Monoclinic Sr2FeO3 from first principles

Sr2FeO3 was built from Sr2MnO3 (Cc; itself made from Ba2MnO3 by substitution) by replacing Mn by Fe.

How was it computed?
r2SCAN: meta-GGA DFT (VASP), gave the structure
PBE0: hybrid DFT (Quantum ESPRESSO), at the r2SCAN geometry
PBEsol: plane-wave DFT (VASP), relaxed for itself

Computing times, on virtual CPUs of a shared Intel Xeon server
Method | k-points | One run
r2SCAN (VASP) | 4×4×2 | not given
r2SCAN (GPAW) | 4×4×2 | 28 min on 8 CPUs
PBEsol (VASP) | 4×4×2 | not given
LAK (VASP) | 4×4×2 | not given
PBE0 (Quantum ESPRESSO) | 2×2×1 | not given
One run is the wall time to compute the 24-atom cell from scratch, at fixed geometry with those k-points, plus any analysis of its bands, orbitals and charges, which differs between methods.

The spins were started parallel, and another order may lie lower.

What does the calculation predict?
Property | r2SCAN | PBE0 | PBEsol
Band gap (eV) | 0.31 | 2.04 | 0.00
Formation energy (eV/atom) | −2.486 | n/a | −2.248
Spin moment per atom (μB) | 0.67 | 0.67 | 0.67
Volume per atom (Å³) | 14.86 | n/a | 14.49
Harmonic-mean electron mass (m_e) | 1.514 | n/a | n/a
Harmonic-mean hole mass (m_e) | 1.04 | n/a | n/a

In r2SCAN the valence edge is mainly Fe d; the conduction edge is mainly Fe d. Local-orbital LDA+U in the program SIESTA disagrees on the harmonic-mean electron mass, giving 0.634 m_e.

What is known of its stability?
At 0 K, the machine-learned potential PET-OMat-S+D3(BJ) finds no imaginary vibration at the zone centre.

Where are the atoms?
data_Sr2FeO3
_symmetry_space_group_name_H-M 'C2/c'
_symmetry_Int_Tables_number 15
_cell_length_a 5.334
_cell_length_b 11.096
_cell_length_c 12.112
_cell_angle_alpha 90
_cell_angle_beta 95.82
_cell_angle_gamma 90
loop_
_atom_site_label
_atom_site_fract_x
_atom_site_fract_y
_atom_site_fract_z
O1 0.2514 0.0939 0.0374
O2 0.199 0.3242 0.3738
O3 0 0.6274 0.25
O4 0 0.0128 0.75
Fe1 0.3132 0.0096 0.6753
Sr1 0.2786 0.2974 0.1456
Sr2 0.2309 0.1042 0.4254